Relaxed structures: SnSi6Ge7

The amount of B in SnSi6Ge7 was varied, by putting it in place of one Si atom (site 3 of 3) in cells of 28 and 14 atoms. In each cell the atoms and the lattice relaxed.

B substituting for Si (site 3 of 3) in SnSi6Ge7 (C2), 8.33% B, relaxed in PBEsol:
28
Lattice="6.1988 -2.7794 0.0096 4.9631 2.7582 8.7146 -6.1946 -8.3286 0.0119" pbc="T T T"
Ge -1.956 -8.691 0.686
Ge -1.965 -3.155 0.718
Si -3.656 -7.122 1.298
Si 2.497 -4.386 1.266
Ge 0.646 -0.075 1.99
Ge 0.663 -5.687 2.056
Si -1.28 -4.413 2.633
Si 4.949 -1.536 2.616
Ge 3.106 -2.982 3.115
Ge -3.053 -5.914 3.326
Si 1.249 -7.217 3.796
Si 1.302 -1.53 3.773
Ge -0.583 -2.908 4.386
Ge 5.382 0.005 4.435
B -2.505 -7.138 4.957
Si 3.692 -4.37 4.974
Ge 2.042 -0.029 5.527
Ge 1.857 -5.788 5.624
Si 6.236 -1.547 6.086
Si -0.031 -4.418 6.171
Ge -1.95 -5.841 6.536
Ge 4.347 -2.872 6.714
Si 2.5 -7.216 7.434
Si 2.469 -1.545 7.386
Ge 0.757 -3.113 8.028
Ge 6.911 -0.349 8.038
Sn 4.967 -4.375 8.724
Sn 4.921 1.192 8.684

B substituting for Si (site 3 of 3) in SnSi6Ge7 (C2), 16.7% B, relaxed in PBEsol:
14
Lattice="0.0027 -5.5013 -0.0031 -6.124 2.7537 -0.0071 1.2125 -0.0054 -8.6463" pbc="T T T"
Ge -0.733 -3.162 -7.972
Si -2.4 -1.565 -7.37
Ge -4.268 -2.853 -6.639
Si -0.045 -4.311 -6.001
Ge -1.802 -0.343 -5.367
Si -3.64 1.165 -4.87
Ge 0.436 -2.727 -4.237
B -1.251 -1.562 -3.737
Ge -2.889 -2.779 -3.185
Si -4.908 -1.577 -2.602
Ge -0.685 -0.255 -2.196
Si -2.437 1.18 -1.36
Ge -4.185 -0.321 -0.701
Sn -0.04 -1.538 -0.027
